Relaxed structures: TaNb3Se2

Biaxial strain was applied to TaNb3Se2 in the (001) plane. Positive strain is tensile. The atoms and the rest of the lattice relaxed, so that the only stress is the imposed one.

TaNb3Se2 (P4mm), relaxed in rVV10 (our DFT code):
{"group": "P4mm", "cell": {"a": 3.423, "c": 10.115}, "sites": [["Nb", "1a", 0, 0, 0.2401], ["Nb", "1b", 0.5, 0.5, 0.0763], ["Nb", "1b", 0.5, 0.5, 0.7588], ["Se", "1a", 0, 0, 0.639], ["Se", "1b", 0.5, 0.5, 0.3608], ["Ta", "1a", 0, 0, 0.925]]}

TaNb3Se2 (P4mm), relaxed in vdW-DF-cx (VASP):
{"group": "P4mm", "cell": {"a": 3.374, "c": 9.711}, "sites": [["Nb", "1a", 0, 0, 0.2473], ["Nb", "1b", 0.5, 0.5, 0.0779], ["Nb", "1b", 0.5, 0.5, 0.7516], ["Se", "1a", 0, 0, 0.6313], ["Se", "1b", 0.5, 0.5, 0.3683], ["Ta", "1a", 0, 0, 0.9235]]}

TaNb3Se2 (P4mm), relaxed in vdW-DF3-opt2 (Quantum ESPRESSO):
{"group": "P4mm", "cell": {"a": 3.382, "c": 9.842}, "sites": [["Nb", "1a", 0, 0, 0.2443], ["Nb", "1b", 0.5, 0.5, 0.077], ["Nb", "1b", 0.5, 0.5, 0.7547], ["Se", "1a", 0, 0, 0.6349], ["Se", "1b", 0.5, 0.5, 0.3648], ["Ta", "1a", 0, 0, 0.9243]]}

TaNb3Se2 (P4mm), relaxed in HSE06+D3(BJ) (our DFT code):
{"group": "P4mm", "cell": {"a": 3.332, "c": 9.254}, "sites": [["Nb", "1a", 0, 0, 0.2631], ["Nb", "1b", 0.5, 0.5, 0.0837], ["Nb", "1b", 0.5, 0.5, 0.7356], ["Se", "1a", 0, 0, 0.6173], ["Se", "1b", 0.5, 0.5, 0.3818], ["Ta", "1a", 0, 0, 0.9185]]}

TaNb3Se2 (P4mm), relaxed in LDA (SIESTA):
{"group": "P4mm", "cell": {"a": 3.35, "c": 9.783}, "sites": [["Nb", "1a", 0, 0, 0.2426], ["Nb", "1b", 0.5, 0.5, 0.0759], ["Nb", "1b", 0.5, 0.5, 0.7567], ["Se", "1a", 0, 0, 0.6337], ["Se", "1b", 0.5, 0.5, 0.3659], ["Ta", "1a", 0, 0, 0.9252]]}

TaNb3Se2 (P4mm), -3% biaxial strain in the (001) plane, relaxed in r2SCAN+D3(BJ) (our DFT code):
{"group": "P4mm", "cell": {"a": 3.277, "c": 10.109}, "sites": [["Nb", "1a", 0, 0, 0.243], ["Nb", "1b", 0.5, 0.5, 0.0783], ["Nb", "1b", 0.5, 0.5, 0.7558], ["Se", "1a", 0, 0, 0.6351], ["Se", "1b", 0.5, 0.5, 0.3644], ["Ta", "1a", 0, 0, 0.9234]]}

TaNb3Se2 (P4mm), -3% biaxial strain in the (001) plane, relaxed in rVV10 (our DFT code):
{"group": "P4mm", "cell": {"a": 3.32, "c": 10.437}, "sites": [["Nb", "1a", 0, 0, 0.2377], ["Nb", "1b", 0.5, 0.5, 0.0768], ["Nb", "1b", 0.5, 0.5, 0.7614], ["Se", "1a", 0, 0, 0.6381], ["Se", "1b", 0.5, 0.5, 0.361], ["Ta", "1a", 0, 0, 0.9251]]}

TaNb3Se2 (P4mm), -3% biaxial strain in the (001) plane, relaxed in vdW-DF-cx (VASP):
{"group": "P4mm", "cell": {"a": 3.273, "c": 10.062}, "sites": [["Nb", "1a", 0, 0, 0.2431], ["Nb", "1b", 0.5, 0.5, 0.0782], ["Nb", "1b", 0.5, 0.5, 0.7558], ["Se", "1a", 0, 0, 0.6317], ["Se", "1b", 0.5, 0.5, 0.3675], ["Ta", "1a", 0, 0, 0.9237]]}

TaNb3Se2 (P4mm), -3% biaxial strain in the (001) plane, relaxed in vdW-DF3-opt2 (Quantum ESPRESSO):
{"group": "P4mm", "cell": {"a": 3.28, "c": 10.185}, "sites": [["Nb", "1a", 0, 0, 0.2405], ["Nb", "1b", 0.5, 0.5, 0.0772], ["Nb", "1b", 0.5, 0.5, 0.7585], ["Se", "1a", 0, 0, 0.6349], ["Se", "1b", 0.5, 0.5, 0.3642], ["Ta", "1a", 0, 0, 0.9245]]}

TaNb3Se2 (P4mm), -3% biaxial strain in the (001) plane, relaxed in HSE06+D3(BJ) (our DFT code):
{"group": "P4mm", "cell": {"a": 3.232, "c": 9.482}, "sites": [["Nb", "1a", 0, 0, 0.2594], ["Nb", "1b", 0.5, 0.5, 0.0836], ["Nb", "1b", 0.5, 0.5, 0.7389], ["Se", "1a", 0, 0, 0.6179], ["Se", "1b", 0.5, 0.5, 0.3814], ["Ta", "1a", 0, 0, 0.9188]]}

TaNb3Se2 (P4mm), -1.5% biaxial strain in the (001) plane, relaxed in r2SCAN+D3(BJ) (our DFT code):
{"group": "P4mm", "cell": {"a": 3.328, "c": 9.949}, "sites": [["Nb", "1a", 0, 0, 0.2446], ["Nb", "1b", 0.5, 0.5, 0.0782], ["Nb", "1b", 0.5, 0.5, 0.7542], ["Se", "1a", 0, 0, 0.6354], ["Se", "1b", 0.5, 0.5, 0.3643], ["Ta", "1a", 0, 0, 0.9232]]}

TaNb3Se2 (P4mm), -1.5% biaxial strain in the (001) plane, relaxed in rVV10 (our DFT code):
{"group": "P4mm", "cell": {"a": 3.371, "c": 10.268}, "sites": [["Nb", "1a", 0, 0, 0.2389], ["Nb", "1b", 0.5, 0.5, 0.0766], ["Nb", "1b", 0.5, 0.5, 0.7601], ["Se", "1a", 0, 0, 0.6385], ["Se", "1b", 0.5, 0.5, 0.3609], ["Ta", "1a", 0, 0, 0.9249]]}

TaNb3Se2 (P4mm), -1.5% biaxial strain in the (001) plane, relaxed in vdW-DF-cx (VASP):
{"group": "P4mm", "cell": {"a": 3.323, "c": 9.853}, "sites": [["Nb", "1a", 0, 0, 0.2456], ["Nb", "1b", 0.5, 0.5, 0.0781], ["Nb", "1b", 0.5, 0.5, 0.7533], ["Se", "1a", 0, 0, 0.6312], ["Se", "1b", 0.5, 0.5, 0.3682], ["Ta", "1a", 0, 0, 0.9236]]}

TaNb3Se2 (P4mm), -1.5% biaxial strain in the (001) plane, relaxed in vdW-DF3-opt2 (Quantum ESPRESSO):
{"group": "P4mm", "cell": {"a": 3.331, "c": 9.989}, "sites": [["Nb", "1a", 0, 0, 0.2425], ["Nb", "1b", 0.5, 0.5, 0.077], ["Nb", "1b", 0.5, 0.5, 0.7566], ["Se", "1a", 0, 0, 0.6349], ["Se", "1b", 0.5, 0.5, 0.3646], ["Ta", "1a", 0, 0, 0.9245]]}

TaNb3Se2 (P4mm), -1.5% biaxial strain in the (001) plane, relaxed in HSE06+D3(BJ) (our DFT code):
{"group": "P4mm", "cell": {"a": 3.282, "c": 9.354}, "sites": [["Nb", "1a", 0, 0, 0.2617], ["Nb", "1b", 0.5, 0.5, 0.0839], ["Nb", "1b", 0.5, 0.5, 0.7367], ["Se", "1a", 0, 0, 0.6172], ["Se", "1b", 0.5, 0.5, 0.3822], ["Ta", "1a", 0, 0, 0.9183]]}

TaNb3Se2 (P4mm), +1.5% biaxial strain in the (001) plane, relaxed in r2SCAN+D3(BJ) (our DFT code):
{"group": "P4mm", "cell": {"a": 3.429, "c": 9.717}, "sites": [["Nb", "1a", 0, 0, 0.2468], ["Nb", "1b", 0.5, 0.5, 0.0775], ["Nb", "1b", 0.5, 0.5, 0.752], ["Se", "1a", 0, 0, 0.6364], ["Se", "1b", 0.5, 0.5, 0.3638], ["Ta", "1a", 0, 0, 0.9236]]}

TaNb3Se2 (P4mm), +1.5% biaxial strain in the (001) plane, relaxed in rVV10 (our DFT code):
{"group": "P4mm", "cell": {"a": 3.474, "c": 10.0}, "sites": [["Nb", "1a", 0, 0, 0.2413], ["Nb", "1b", 0.5, 0.5, 0.076], ["Nb", "1b", 0.5, 0.5, 0.7577], ["Se", "1a", 0, 0, 0.6393], ["Se", "1b", 0.5, 0.5, 0.3607], ["Ta", "1a", 0, 0, 0.9251]]}

TaNb3Se2 (P4mm), +1.5% biaxial strain in the (001) plane, relaxed in vdW-DF-cx (VASP):
{"group": "P4mm", "cell": {"a": 3.424, "c": 9.607}, "sites": [["Nb", "1a", 0, 0, 0.2487], ["Nb", "1b", 0.5, 0.5, 0.0777], ["Nb", "1b", 0.5, 0.5, 0.7503], ["Se", "1a", 0, 0, 0.6314], ["Se", "1b", 0.5, 0.5, 0.3684], ["Ta", "1a", 0, 0, 0.9235]]}

TaNb3Se2 (P4mm), +1.5% biaxial strain in the (001) plane, relaxed in vdW-DF3-opt2 (Quantum ESPRESSO):
{"group": "P4mm", "cell": {"a": 3.433, "c": 9.732}, "sites": [["Nb", "1a", 0, 0, 0.2456], ["Nb", "1b", 0.5, 0.5, 0.0768], ["Nb", "1b", 0.5, 0.5, 0.7534], ["Se", "1a", 0, 0, 0.6351], ["Se", "1b", 0.5, 0.5, 0.3648], ["Ta", "1a", 0, 0, 0.9244]]}

TaNb3Se2 (P4mm), +1.5% biaxial strain in the (001) plane, relaxed in HSE06+D3(BJ) (our DFT code):
{"group": "P4mm", "cell": {"a": 3.382, "c": 9.162}, "sites": [["Nb", "1a", 0, 0, 0.2637], ["Nb", "1b", 0.5, 0.5, 0.0829], ["Nb", "1b", 0.5, 0.5, 0.7352], ["Se", "1a", 0, 0, 0.6182], ["Se", "1b", 0.5, 0.5, 0.3809], ["Ta", "1a", 0, 0, 0.9192]]}

TaNb3Se2 (P4mm), +3% biaxial strain in the (001) plane, relaxed in r2SCAN+D3(BJ) (our DFT code):
{"group": "P4mm", "cell": {"a": 3.48, "c": 9.618}, "sites": [["Nb", "1a", 0, 0, 0.2482], ["Nb", "1b", 0.5, 0.5, 0.0771], ["Nb", "1b", 0.5, 0.5, 0.7506], ["Se", "1a", 0, 0, 0.6366], ["Se", "1b", 0.5, 0.5, 0.3637], ["Ta", "1a", 0, 0, 0.9238]]}

TaNb3Se2 (P4mm), +3% biaxial strain in the (001) plane, relaxed in rVV10 (our DFT code):
{"group": "P4mm", "cell": {"a": 3.525, "c": 9.904}, "sites": [["Nb", "1a", 0, 0, 0.2421], ["Nb", "1b", 0.5, 0.5, 0.0756], ["Nb", "1b", 0.5, 0.5, 0.7569], ["Se", "1a", 0, 0, 0.6397], ["Se", "1b", 0.5, 0.5, 0.3604], ["Ta", "1a", 0, 0, 0.9253]]}

TaNb3Se2 (P4mm), +3% biaxial strain in the (001) plane, relaxed in vdW-DF-cx (VASP):
{"group": "P4mm", "cell": {"a": 3.475, "c": 9.503}, "sites": [["Nb", "1a", 0, 0, 0.2502], ["Nb", "1b", 0.5, 0.5, 0.0775], ["Nb", "1b", 0.5, 0.5, 0.7487], ["Se", "1a", 0, 0, 0.6313], ["Se", "1b", 0.5, 0.5, 0.3686], ["Ta", "1a", 0, 0, 0.9237]]}

TaNb3Se2 (P4mm), +3% biaxial strain in the (001) plane, relaxed in vdW-DF3-opt2 (Quantum ESPRESSO):
{"group": "P4mm", "cell": {"a": 3.483, "c": 9.631}, "sites": [["Nb", "1a", 0, 0, 0.2469], ["Nb", "1b", 0.5, 0.5, 0.0764], ["Nb", "1b", 0.5, 0.5, 0.7521], ["Se", "1a", 0, 0, 0.6352], ["Se", "1b", 0.5, 0.5, 0.3648], ["Ta", "1a", 0, 0, 0.9245]]}

TaNb3Se2 (P4mm), +3% biaxial strain in the (001) plane, relaxed in HSE06+D3(BJ) (our DFT code):
{"group": "P4mm", "cell": {"a": 3.432, "c": 9.095}, "sites": [["Nb", "1a", 0, 0, 0.264], ["Nb", "1b", 0.5, 0.5, 0.0821], ["Nb", "1b", 0.5, 0.5, 0.7347], ["Se", "1a", 0, 0, 0.6195], ["Se", "1b", 0.5, 0.5, 0.38], ["Ta", "1a", 0, 0, 0.9198]]}

TaNb3Se2 (P4mm), +3% biaxial strain in the (001) plane, relaxed in LDA (SIESTA):
{"group": "P4mm", "cell": {"a": 3.45, "c": 9.572}, "sites": [["Nb", "1a", 0, 0, 0.2452], ["Nb", "1b", 0.5, 0.5, 0.0754], ["Nb", "1b", 0.5, 0.5, 0.7541], ["Se", "1a", 0, 0, 0.6342], ["Se", "1b", 0.5, 0.5, 0.3658], ["Ta", "1a", 0, 0, 0.9254]]}

TaNb3Se2 (P4mm), +3% biaxial strain in the (001) plane, other dimensions held, relaxed in r2SCAN+D3(BJ) (our DFT code):
{"group": "P4mm", "cell": {"a": 3.48, "c": 9.817}, "sites": [["Nb", "1a", 0, 0, 0.2431], ["Nb", "1b", 0.5, 0.5, 0.0758], ["Nb", "1b", 0.5, 0.5, 0.7556], ["Se", "1a", 0, 0, 0.6425], ["Se", "1b", 0.5, 0.5, 0.3579], ["Ta", "1a", 0, 0, 0.9251]]}

TaNb3Se2 (P4mm), +3% biaxial strain in the (001) plane, other dimensions held, relaxed in rVV10 (our DFT code):
{"group": "P4mm", "cell": {"a": 3.525, "c": 10.116}, "sites": [["Nb", "1a", 0, 0, 0.2373], ["Nb", "1b", 0.5, 0.5, 0.0743], ["Nb", "1b", 0.5, 0.5, 0.7617], ["Se", "1a", 0, 0, 0.6458], ["Se", "1b", 0.5, 0.5, 0.3544], ["Ta", "1a", 0, 0, 0.9266]]}

TaNb3Se2 (P4mm), +3% biaxial strain in the (001) plane, other dimensions held, relaxed in vdW-DF-cx (VASP):
{"group": "P4mm", "cell": {"a": 3.475, "c": 9.71}, "sites": [["Nb", "1a", 0, 0, 0.2447], ["Nb", "1b", 0.5, 0.5, 0.0761], ["Nb", "1b", 0.5, 0.5, 0.7542], ["Se", "1a", 0, 0, 0.6375], ["Se", "1b", 0.5, 0.5, 0.3625], ["Ta", "1a", 0, 0, 0.925]]}

TaNb3Se2 (P4mm), +3% biaxial strain in the (001) plane, other dimensions held, relaxed in vdW-DF3-opt2 (Quantum ESPRESSO):
{"group": "P4mm", "cell": {"a": 3.483, "c": 9.839}, "sites": [["Nb", "1a", 0, 0, 0.2416], ["Nb", "1b", 0.5, 0.5, 0.0751], ["Nb", "1b", 0.5, 0.5, 0.7574], ["Se", "1a", 0, 0, 0.6415], ["Se", "1b", 0.5, 0.5, 0.3586], ["Ta", "1a", 0, 0, 0.9259]]}

TaNb3Se2 (P4mm), +3% biaxial strain in the (001) plane, other dimensions held, relaxed in HSE06+D3(BJ) (our DFT code):
{"group": "P4mm", "cell": {"a": 3.432, "c": 9.255}, "sites": [["Nb", "1a", 0, 0, 0.2595], ["Nb", "1b", 0.5, 0.5, 0.081], ["Nb", "1b", 0.5, 0.5, 0.7393], ["Se", "1a", 0, 0, 0.6241], ["Se", "1b", 0.5, 0.5, 0.3754], ["Ta", "1a", 0, 0, 0.9208]]}
